Cd4Be2STe5 (P3m1)

Cd4Be2STe5 was modelled from Cd4Hg2STe5 (P3m1; itself made from CdTe by substitution) by replacing Hg by Mg, then replacing Mg by Be.

Our DFT code relaxed the cell in r2SCAN, with our DFT code's soft PAW datasets, plane waves to 500 eV, Gaussian smearing of 0.02 eV. That geometry also served for the hybrid HSE06 (our DFT code). A copy was also relaxed with PBEsol (our DFT code).

Computing times, on virtual CPUs of a shared AMD EPYC server
Method | k-points | One run
r2SCAN (our DFT code) | 7×7×1 | 73 s on 1 CPU
PBEsol (our DFT code) | 7×7×1 | 39 s on 1 CPU
r2SCAN-L (VASP) | 7×7×1 | not given
r2SCAN+D3(BJ) (VASP) | 7×7×1 | not given
DD-RSH-CAM (VASP) | 4×4×1 | not given
HSE06 (our DFT code) | 4×4×1 | 59 s on 2 CPUs
One run is the wall time to compute the 12-atom cell from scratch, at fixed geometry with those k-points, plus any analysis of its bands, orbitals and charges, which differs between methods. One run of DD-RSH-CAM (VASP) leaves out the run for its permittivity. Semilocal runs correct the energies, forces and stresses of HSE06 (our DFT code) for a coarse k-mesh, and a single run's time leaves them out.

A machine-learned potential finds that this structure, once disturbed, distorts and gains at least 83 meV per atom. Spin-orbit coupling is left out of the properties listed below, though the crystal holds Te. The formation energy's elemental references include the S8 molecule. The HSE06 k-mesh is coarse, which can put its gap about 0.05 eV off.

data_Cd4Be2STe5
_symmetry_space_group_name_H-M 'P3m1'
_symmetry_Int_Tables_number 156
_cell_length_a 4.338
_cell_length_b 4.338
_cell_length_c 21.75
_cell_angle_alpha 90
_cell_angle_beta 90
_cell_angle_gamma 120
loop_
_atom_site_label
_atom_site_fract_x
_atom_site_fract_y
_atom_site_fract_z
S1 0.3333 0.6667 0.8147
Cd1 0.3333 0.6667 0.1482
Cd2 0.6667 0.3333 0.3316
Cd3 0 0 0.5151
Cd4 0.3333 0.6667 0.6986
Te1 0 0 0.0933
Te2 0.3333 0.6667 0.2763
Te3 0.6667 0.3333 0.4598
Te4 0 0 0.6432
Te5 0.6667 0.3333 0.9489
Be1 0 0 0.9819
Be2 0.6667 0.3333 0.8384

At 0 K, r2SCAN finds it unstable, with imaginary vibration at the zone centre (down to 174i cm⁻¹).

Band gap (eV): r2SCAN gives 1.07, HSE06 gives 1.40, PBEsol gives 0.59
Formation energy (eV/atom): r2SCAN gives −0.434, PBEsol gives −0.282
Volume per atom (Å³): r2SCAN gives 29.54, PBEsol gives 28.63
Harmonic-mean electron mass (m_e): r2SCAN gives 0.168, HSE06 gives 0.180, PBEsol gives 0.122

In r2SCAN the gap is direct; the valence edge is mainly Te p.